Relaxed structures: NaLiNb2O6

In NaLiNb2O6, every Nb atom was replaced by Ta or Bi. Each began in the structure of NaLiNb2O6, and the atoms and the lattice relaxed within its symmetry.

NaLiBi2O6 (R3), relaxed in PBEsol (VASP) (doubtful: the result may have an error that comes from the set-up or the analysis):
{"group": "R3", "cell": {"a": 5.549, "c": 15.239}, "sites": [["Bi", "3a", 0, 0, 0.1537], ["Bi", "3a", 0, 0, 0.8432], ["Li", "3a", 0, 0, 0.3702], ["Na", "3a", 0, 0, 0.6349], ["O", "9b", 0.0119, 0.3146, 0.7553], ["O", "9b", 0.0608, 0.7074, 0.9108]]}

NaLiBi2O6 (R3), held on the lattice of NaLiNb2O6, relaxed in PBEsol (VASP) (doubtful: the result may have an error that comes from the set-up or the analysis):
{"group": "R3", "cell": {"a": 5.273, "c": 14.818}, "sites": [["Bi", "3a", 0, 0, 0.1524], ["Bi", "3a", 0, 0, 0.8508], ["Li", "3a", 0, 0, 0.6431], ["Na", "3a", 0, 0, 0.3596], ["O", "9b", 0.0061, 0.3137, 0.2466], ["O", "9b", 0.0286, 0.6359, 0.4181]]}
